Relaxed structures: CaMg3C4O12

In CaMg3C4O12, one O atom in 24 (site 2 of 3) was replaced by P, S or Se. All runs used one cell of 40 atoms, in which the atoms and the lattice relaxed.

CaMg3C4O12 (R32), relaxed in HSE06:
{"group": "R32", "cell": {"a": 9.501, "c": 7.842}, "sites": [["C", "3b", 0, 0, 0.5], ["C", "9e", 0, 0.4558, 0.5], ["Ca", "3a", 0, 0, 0], ["Mg", "9d", 0, 0.5433, 0], ["O", "9e", 0, 0.5909, 0.5], ["O", "9e", 0, 0.8654, 0.5], ["O", "18f", 0.0097, 0.2084, 0.1823]]}

CaMg3C4O12 (R32), relaxed in PBEsol:
{"group": "R32", "cell": {"a": 9.524, "c": 7.762}, "sites": [["C", "3b", 0, 0, 0.5], ["C", "9e", 0, 0.4566, 0.5], ["Ca", "3a", 0, 0, 0], ["Mg", "9d", 0, 0.5425, 0], ["O", "9e", 0, 0.5923, 0.5], ["O", "9e", 0, 0.8647, 0.5], ["O", "18f", 0.0096, 0.2074, 0.1818]]}

CaMg3C4O12 (R32), relaxed in r2SCAN:
{"group": "R32", "cell": {"a": 9.507, "c": 7.772}, "sites": [["C", "3b", 0, 0, 0.5], ["C", "9e", 0, 0.4553, 0.5], ["Ca", "3a", 0, 0, 0], ["Mg", "9d", 0, 0.5438, 0], ["O", "9e", 0, 0.5909, 0.5], ["O", "9e", 0, 0.8649, 0.5], ["O", "18f", 0.0106, 0.2088, 0.1826]]}

P substituting for O (site 2 of 3) in CaMg3C4O12 (R32), 1 in 24, spin-polarized, relaxed in HSE06:
40
Lattice="0 5.5889 5.4282 4.8632 2.6854 -5.311 -4.8632 2.6854 -5.311" pbc="T T T"
O 0.988 6.539 -6.671
P -1.353 5.425 -6.609
C 0.369 5.425 -6.609
O 0.988 4.311 -6.548
Mg 0.389 2.726 -5.349
O 1.971 3.319 -4.068
O -0.971 3.75 -4.038
C 2.618 4.43 -3.981
O 1.961 5.527 -3.999
O -2.902 2.638 -3.908
C -2.245 3.736 -3.927
O 3.892 4.416 -3.87
O -1.063 7.114 -3.903
C -0.428 8.22 -3.895
O 0.858 8.22 -3.895
O -1.063 9.326 -3.887
O -2.892 4.847 -3.84
Mg 2.107 1.575 -2.914
Mg -4.474 5.439 -2.559
Mg 2.273 9.247 -2.581
Ca -0.006 5.463 -2.545
O -1.051 1.634 -1.505
O 3.892 6.443 -1.39
O -2.943 8.319 -1.444
C -0.438 2.74 -1.298
O 0.837 2.74 -1.298
O 2.02 7.613 -1.265
O -2.843 6.141 -1.215
C 2.624 6.484 -1.235
C -2.239 7.27 -1.245
O -1.051 3.845 -1.092
O -0.971 7.311 -1.089
O 1.921 5.435 -1.036
Mg -2.59 4.507 0.101
Mg 2.107 3.905 0.317
O 0.57 6.636 1.341
O -1.348 5.534 1.416
C -0.076 5.534 1.416
O 0.57 4.432 1.491
Ca -0.006 5.606 5.376

P substituting for O (site 2 of 3) in CaMg3C4O12 (R32), 1 in 24, spin-polarized, relaxed in PBEsol:
40
Lattice="0 5.5954 5.358 4.871 2.6961 -5.2501 -4.871 2.6961 -5.2501" pbc="T T T"
O 1.008 6.564 -6.608
O 1.008 4.322 -6.464
P -1.337 5.443 -6.536
C 0.378 5.443 -6.536
Mg 0.381 2.741 -5.291
O 1.964 3.322 -4.012
O -0.969 3.766 -3.993
O -2.915 2.644 -3.874
C -2.255 3.75 -3.89
C 2.617 4.44 -3.931
O 1.956 5.546 -3.948
O -1.067 7.125 -3.871
C -0.428 8.241 -3.857
O 0.869 8.241 -3.857
O 3.902 4.423 -3.828
O -2.907 4.867 -3.809
O -1.067 9.356 -3.842
Mg 2.1 1.581 -2.868
Mg 2.276 9.273 -2.563
Mg -4.49 5.449 -2.53
Ca -0.012 5.482 -2.529
O -1.036 1.631 -1.49
O 3.903 6.47 -1.37
O -2.956 8.344 -1.418
C -0.421 2.747 -1.286
O 0.867 2.747 -1.286
O -2.859 6.146 -1.213
C 2.623 6.503 -1.226
C -2.248 7.282 -1.237
O 2.012 7.639 -1.25
O -1.036 3.862 -1.081
O -0.968 7.315 -1.094
O 1.915 5.441 -1.045
Mg -2.595 4.512 0.1
Mg 2.1 3.912 0.296
O 0.569 6.654 1.311
O -1.361 5.545 1.393
C -0.081 5.545 1.393
O 0.569 4.435 1.476
Ca -0.012 5.607 5.316

P substituting for O (site 2 of 3) in CaMg3C4O12 (R32), 1 in 24, spin-polarized, relaxed in r2SCAN:
40
Lattice="0 5.5841 5.3693 4.8648 2.6939 -5.2645 -4.8648 2.6939 -5.2645" pbc="T T T"
P -1.325 5.437 -6.554
C 0.387 5.437 -6.554
O 1.012 6.556 -6.627
O 1.012 4.318 -6.482
Mg 0.397 2.736 -5.301
O 1.97 3.332 -4.023
O -0.965 3.743 -4
O 1.958 5.55 -3.966
O -2.907 2.63 -3.878
C -2.246 3.731 -3.899
C 2.619 4.449 -3.946
O -1.084 7.118 -3.884
C -0.446 8.229 -3.87
O 0.848 8.229 -3.87
O -1.084 9.34 -3.855
O 3.9 4.437 -3.844
O -2.895 4.848 -3.822
Mg 2.089 1.595 -2.872
Mg 2.268 9.248 -2.572
Mg -4.468 5.443 -2.543
Ca -0.016 5.475 -2.534
O -1.046 1.634 -1.506
O 3.9 6.438 -1.381
O -2.948 8.338 -1.436
C -0.434 2.743 -1.29
O 0.85 2.743 -1.29
O 2.023 7.616 -1.255
O -2.842 6.148 -1.22
C 2.626 6.48 -1.23
C -2.239 7.284 -1.245
O -1.046 3.852 -1.074
O -0.965 7.326 -1.094
O 1.916 5.426 -1.039
Mg -2.597 4.516 0.097
Mg 2.089 3.891 0.292
O 0.569 6.642 1.314
O -1.356 5.535 1.395
C -0.079 5.535 1.395
O 0.569 4.429 1.475
Ca -0.016 5.595 5.323

S substituting for O (site 2 of 3) in CaMg3C4O12 (R32), 1 in 24, relaxed in HSE06:
40
Lattice="0 5.6265 5.4125 4.8251 2.682 -5.2723 -4.8251 2.682 -5.2723" pbc="T T T"
O 0.943 4.319 -6.553
S -1.348 5.43 -6.555
C 0.338 5.43 -6.555
O 0.943 6.54 -6.557
Mg 0.38 2.726 -5.31
O 1.985 3.309 -4.031
O -0.942 3.733 -3.98
O 1.931 5.518 -3.96
O -2.894 2.659 -3.879
C -2.217 3.745 -3.893
C 2.608 4.432 -3.945
O 3.883 4.444 -3.858
O -1.051 7.137 -3.923
O -2.841 4.869 -3.807
C -0.421 8.243 -3.849
O 0.864 8.243 -3.849
O -1.051 9.349 -3.775
Mg 2.093 1.568 -2.823
Mg 2.265 9.291 -2.559
Mg -4.445 5.452 -2.528
Ca -0.045 5.487 -2.523
O -1.028 1.647 -1.505
O -2.965 8.305 -1.405
C -0.416 2.748 -1.283
O 0.862 2.748 -1.283
O 3.859 6.462 -1.347
O -2.804 6.126 -1.211
C 2.59 6.53 -1.201
C -2.235 7.274 -1.225
O 2.021 7.678 -1.215
O -1.028 3.848 -1.061
O -0.966 7.342 -1.079
O 1.86 5.499 -1.021
Mg -2.56 4.513 0.133
Ca 4.78 8.317 0.097
Mg 2.093 3.927 0.257
O -1.329 5.561 1.423
C -0.055 5.561 1.423
O 0.585 6.666 1.367
O 0.585 4.456 1.479

S substituting for O (site 2 of 3) in CaMg3C4O12 (R32), 1 in 24, relaxed in PBEsol:
40
Lattice="0 5.6455 5.3545 4.8312 2.6862 -5.2108 -4.8312 2.6862 -5.2108" pbc="T T T"
O 0.956 4.322 -6.469
S -1.343 5.441 -6.478
C 0.343 5.441 -6.478
O 0.956 6.559 -6.487
Mg 0.373 2.732 -5.251
O 1.985 3.303 -3.98
O -0.938 3.742 -3.927
C 2.607 4.437 -3.896
O 1.92 5.529 -3.903
O -1.051 7.148 -3.882
O -2.911 2.666 -3.841
C -2.224 3.758 -3.849
O 3.893 4.453 -3.817
O -2.847 4.892 -3.764
C -0.417 8.263 -3.8
O 0.878 8.263 -3.8
O -1.051 9.379 -3.719
Mg 2.092 1.567 -2.782
Mg -4.458 5.463 -2.493
Ca -0.057 5.503 -2.494
Mg 2.269 9.322 -2.53
O -1.016 1.645 -1.492
O -2.985 8.326 -1.372
C -0.402 2.754 -1.267
O 0.888 2.754 -1.267
O 3.867 6.484 -1.317
O -2.811 6.128 -1.202
C 2.588 6.553 -1.182
C -2.243 7.287 -1.208
O 2.02 7.713 -1.188
O -0.964 7.357 -1.073
O -1.016 3.864 -1.042
O 1.847 5.514 -1.018
Mg -2.562 4.518 0.14
Ca 4.774 8.337 0.104
Mg 2.092 3.942 0.248
O 0.587 6.69 1.348
O -1.339 5.577 1.41
C -0.056 5.577 1.41
O 0.587 4.464 1.473

S substituting for O (site 2 of 3) in CaMg3C4O12 (R32), 1 in 24, relaxed in r2SCAN:
40
Lattice="0 5.636 5.366 4.8236 2.6835 -5.2238 -4.8236 2.6835 -5.2238" pbc="T T T"
O 0.959 4.319 -6.486
S -1.334 5.434 -6.494
C 0.349 5.434 -6.494
O 0.959 6.549 -6.503
Mg 0.387 2.728 -5.261
O 1.99 3.311 -3.992
C -2.215 3.741 -3.857
O -0.933 3.721 -3.938
C 2.609 4.444 -3.907
O 1.923 5.531 -3.918
O -1.063 7.142 -3.895
O -2.901 2.654 -3.846
O 3.89 4.463 -3.827
O -2.834 4.874 -3.773
C -0.43 8.252 -3.811
O 0.862 8.252 -3.811
O -1.063 9.363 -3.728
Mg 2.082 1.578 -2.786
Mg -4.437 5.457 -2.503
Ca -0.062 5.496 -2.498
Mg 2.259 9.298 -2.538
O -1.028 1.648 -1.505
O -2.976 8.32 -1.386
C -0.416 2.751 -1.27
O 0.87 2.751 -1.27
O 3.864 6.457 -1.328
O -2.796 6.13 -1.207
C 2.589 6.532 -1.185
C -2.234 7.289 -1.213
O 2.028 7.691 -1.191
O -0.96 7.364 -1.071
O -1.028 3.854 -1.036
O 1.848 5.501 -1.012
Mg -2.565 4.523 0.14
Ca 4.761 8.325 0.099
Mg 2.082 3.923 0.246
O -1.333 5.569 1.413
C -0.054 5.569 1.413
O 0.587 6.679 1.353
O 0.587 4.459 1.473

Se substituting for O (site 2 of 3) in CaMg3C4O12 (R32), 1 in 24, relaxed in HSE06:
40
Lattice="-0.0963 5.6552 5.5684 4.8642 2.5858 -5.3954 -4.8289 2.676 -5.3166" pbc="T T T"
O 0.954 4.229 -6.711
C 0.346 5.333 -6.666
Se -1.491 5.291 -6.61
O 0.931 6.447 -6.628
Mg 0.365 2.667 -5.428
O 1.972 3.211 -4.148
O -0.897 3.686 -3.987
C 2.603 4.33 -4.032
O 1.931 5.42 -4.049
O -1.143 7.177 -3.975
O -2.894 2.698 -3.949
O 3.873 4.33 -3.915
C -0.403 8.211 -3.92
O -0.926 9.378 -3.919
C -2.166 3.752 -3.85
O 0.865 8.079 -3.825
O -2.717 4.89 -3.599
Ca -0.096 5.517 -2.597
Mg 2.202 9.233 -2.581
Mg -4.531 5.449 -2.461
O -1.089 1.726 -1.563
O -3.034 8.294 -1.541
O 3.782 6.381 -1.407
C 2.524 6.469 -1.223
C -2.342 7.271 -1.213
O 1.967 7.625 -1.211
C -0.492 2.763 -1.11
O -1.046 3.918 -1.061
O -1.069 7.311 -1.083
O 1.775 5.445 -1.029
O -2.97 6.17 -1.038
O 0.695 2.6 -0.683
Ca 0.078 0.165 -0.172
Mg -2.593 4.536 0.192
Mg 1.974 3.906 0.338
O 0.537 6.635 1.372
C -0.13 5.549 1.497
O -1.4 5.584 1.525
O 0.494 4.439 1.585
Mg 2.208 7.05 2.372

Se substituting for O (site 2 of 3) in CaMg3C4O12 (R32), 1 in 24, relaxed in PBEsol:
40
Lattice="-0.0885 5.6665 5.5023 4.8658 2.5912 -5.3246 -4.8429 2.6798 -5.2588" pbc="T T T"
O 0.959 4.232 -6.624
C 0.342 5.343 -6.583
Se -1.496 5.296 -6.528
O 0.934 6.466 -6.546
Mg 0.352 2.67 -5.37
O 1.961 3.208 -4.085
C 2.6 4.334 -3.978
O 1.922 5.432 -3.991
O -2.918 2.712 -3.917
O -0.895 3.691 -3.938
O 3.882 4.332 -3.872
O -1.153 7.192 -3.934
C -0.398 8.228 -3.87
O -0.909 9.41 -3.87
C -2.175 3.767 -3.806
O 0.877 8.077 -3.761
O -2.718 4.917 -3.545
Ca -0.104 5.531 -2.576
Mg 2.2 9.258 -2.555
Mg -4.55 5.451 -2.434
O -1.09 1.723 -1.556
O -3.05 8.316 -1.521
O 3.788 6.403 -1.379
C 2.519 6.488 -1.202
C -2.355 7.281 -1.199
O 1.961 7.655 -1.173
C -0.479 2.764 -1.103
O -1.028 3.933 -1.052
O -1.07 7.312 -1.083
O 1.76 5.453 -1.028
O -2.994 6.177 -1.017
O 0.718 2.586 -0.675
Ca 0.072 0.167 -0.181
Mg -2.589 4.535 0.19
Mg 1.98 3.924 0.335
O 0.542 6.65 1.348
O -1.409 5.595 1.507
C -0.13 5.558 1.48
O 0.495 4.439 1.575
Mg 2.218 7.059 2.342

Se substituting for O (site 2 of 3) in CaMg3C4O12 (R32), 1 in 24, relaxed in r2SCAN:
40
Lattice="-0.0882 5.6552 5.5088 4.8603 2.5928 -5.3377 -4.8366 2.6805 -5.2715" pbc="T T T"
O 0.96 4.229 -6.638
Se -1.481 5.311 -6.553
C 0.353 5.341 -6.601
O 0.948 6.458 -6.567
Mg 0.366 2.667 -5.375
O 1.965 3.219 -4.096
O -0.898 3.675 -3.954
C 2.604 4.342 -3.993
O 1.928 5.437 -4.008
O -2.915 2.7 -3.924
O 3.881 4.341 -3.89
O -1.166 7.19 -3.947
C -0.413 8.22 -3.88
O -0.924 9.398 -3.878
C -2.173 3.752 -3.82
O 0.859 8.07 -3.772
O -2.716 4.9 -3.566
Ca -0.103 5.528 -2.586
Mg 2.193 9.241 -2.565
Mg -4.528 5.444 -2.448
O -1.099 1.734 -1.571
O -3.037 8.309 -1.537
O 3.788 6.374 -1.39
C 2.524 6.47 -1.206
C -2.345 7.281 -1.206
O 1.979 7.638 -1.177
C -0.488 2.768 -1.115
O -1.065 7.317 -1.081
O -1.038 3.932 -1.049
O 1.761 5.446 -1.023
O -2.981 6.179 -1.023
O 0.708 2.593 -0.699
Ca 0.059 0.157 -0.19
Mg -2.591 4.54 0.189
Mg 1.971 3.906 0.33
O 0.542 6.638 1.353
C -0.129 5.549 1.481
O -1.405 5.587 1.509
O 0.493 4.432 1.572
Mg 2.206 7.063 2.353
